Relaxed structures: CdCrF6

In CdCrF6, one Cd atom in 4 was replaced by Ga, Ag or Bi. All runs used one cell of 32 atoms, in which the atoms and the lattice relaxed.

CdCrF6 (R-3), spin-polarized, relaxed in r2SCAN:
{"group": "R-3", "cell": {"a": 5.12, "c": 14.078}, "sites": [["Cd", "3a", 0, 0, 0], ["Cr", "3b", 0, 0, 0.5], ["F", "18f", 0.0018, 0.2911, 0.5753]]}

Ga substituting for Cd in CdCrF6 (R-3), 1 in 4, spin-polarized, relaxed in r2SCAN:
{"group": "R-3", "cell": {"a": 10.099, "c": 13.922}, "sites": [["Cd", "9e", 0, 0.5, 0], ["Cr", "3b", 0, 0, 0.5], ["Cr", "9d", 0, 0.5, 0.5], ["F", "18f", 0.0021, 0.6809, 0.7723], ["F", "18f", 0.0072, 0.8572, 0.5767], ["F", "18f", 0.0281, 0.1907, 0.7519], ["F", "18f", 0.0364, 0.8658, 0.9213], ["Ga", "3a", 0, 0, 0]]}

Ga substituting for Cd in CdCrF6 (R-3), 1 in 4, spin-polarized, relaxed in PBEsol:
{"group": "R-3", "cell": {"a": 10.215, "c": 13.834}, "sites": [["Cd", "9e", 0, 0.5, 0], ["Cr", "3b", 0, 0, 0.5], ["Cr", "9d", 0, 0.5, 0.5], ["F", "18f", 0.0025, 0.6844, 0.7722], ["F", "18f", 0.003, 0.8562, 0.5768], ["F", "18f", 0.0285, 0.1949, 0.751], ["F", "18f", 0.0395, 0.8687, 0.9207], ["Ga", "3a", 0, 0, 0]]}

Ga substituting for Cd in CdCrF6 (R-3), 1 in 4, spin-polarized, relaxed in r2SCAN+rVV10:
{"group": "R-3", "cell": {"a": 9.892, "c": 13.92}, "sites": [["Cd", "9e", 0, 0.5, 0], ["Cr", "3b", 0, 0, 0.5], ["Cr", "9d", 0, 0.5, 0.5], ["F", "18f", 0.0034, 0.6746, 0.771], ["F", "18f", 0.0135, 0.858, 0.5768], ["F", "18f", 0.0277, 0.1839, 0.7528], ["F", "18f", 0.029, 0.8577, 0.9214], ["Ga", "3a", 0, 0, 0]]}

Ag substituting for Cd in CdCrF6 (R-3), 1 in 4, spin-polarized, relaxed in r2SCAN:
{"group": "R-3", "cell": {"a": 10.172, "c": 14.145}, "sites": [["Ag", "3a", 0, 0, 0], ["Cd", "9e", 0, 0.5, 0], ["Cr", "3b", 0, 0, 0.5], ["Cr", "9d", 0, 0.5, 0.5], ["F", "18f", 0.0003, 0.8543, 0.5751], ["F", "18f", 0.0027, 0.3561, 0.5786], ["F", "18f", 0.0194, 0.8284, 0.9042], ["F", "18f", 0.0207, 0.187, 0.7596]]}

Ag substituting for Cd in CdCrF6 (R-3), 1 in 4, spin-polarized, relaxed in PBEsol:
{"group": "R-3", "cell": {"a": 10.329, "c": 14.067}, "sites": [["Ag", "3a", 0, 0, 0], ["Cd", "9e", 0, 0.5, 0], ["Cr", "3b", 0, 0, 0.5], ["Cr", "9d", 0, 0.5, 0.5], ["F", "18f", 0.0029, 0.6436, 0.4225], ["F", "18f", 0.0049, 0.146, 0.4248], ["F", "18f", 0.0186, 0.1906, 0.7588], ["F", "18f", 0.0249, 0.8334, 0.905]]}

Ag substituting for Cd in CdCrF6 (R-3), 1 in 4, spin-polarized, relaxed in r2SCAN+rVV10:
{"group": "R-3", "cell": {"a": 9.967, "c": 14.085}, "sites": [["Ag", "3a", 0, 0, 0], ["Cd", "9e", 0, 0.5, 0], ["Cr", "3b", 0, 0, 0.5], ["Cr", "9d", 0, 0.5, 0.5], ["F", "18f", 0.0077, 0.8553, 0.5754], ["F", "18f", 0.0091, 0.3564, 0.5787], ["F", "18f", 0.014, 0.8221, 0.9051], ["F", "18f", 0.0218, 0.1808, 0.7594]]}

Bi substituting for Cd in CdCrF6 (R-3), 1 in 4, spin-polarized, relaxed in r2SCAN:
{"group": "R-3", "cell": {"a": 10.296, "c": 14.245}, "sites": [["Bi", "3a", 0, 0, 0], ["Cd", "9e", 0, 0.5, 0], ["Cr", "3b", 0, 0, 0.5], ["Cr", "9d", 0, 0.5, 0.5], ["F", "18f", 0.0005, 0.3616, 0.5807], ["F", "18f", 0.0053, 0.1471, 0.4253], ["F", "18f", 0.0112, 0.8279, 0.9062], ["F", "18f", 0.0166, 0.1901, 0.7609]]}

Bi substituting for Cd in CdCrF6 (R-3), 1 in 4, spin-polarized, relaxed in PBEsol:
{"group": "R-3", "cell": {"a": 10.471, "c": 14.14}, "sites": [["Bi", "3a", 0, 0, 0], ["Cd", "9e", 0, 0.5, 0], ["Cr", "3b", 0, 0, 0.5], ["Cr", "9d", 0, 0.5, 0.5], ["F", "18f", 0.0053, 0.6382, 0.4186], ["F", "18f", 0.0128, 0.1489, 0.4249], ["F", "18f", 0.0158, 0.1951, 0.7617], ["F", "18f", 0.0166, 0.8334, 0.9066]]}

Bi substituting for Cd in CdCrF6 (R-3), 1 in 4, spin-polarized, relaxed in r2SCAN+rVV10:
{"group": "R-3", "cell": {"a": 10.051, "c": 14.229}, "sites": [["Bi", "3a", 0, 0, 0], ["Cd", "9e", 0, 0.5, 0], ["Cr", "3b", 0, 0, 0.5], ["Cr", "9d", 0, 0.5, 0.5], ["F", "18f", 0.0032, 0.8539, 0.5749], ["F", "18f", 0.0042, 0.82, 0.9061], ["F", "18f", 0.0087, 0.3625, 0.5806], ["F", "18f", 0.0177, 0.1829, 0.7603]]}
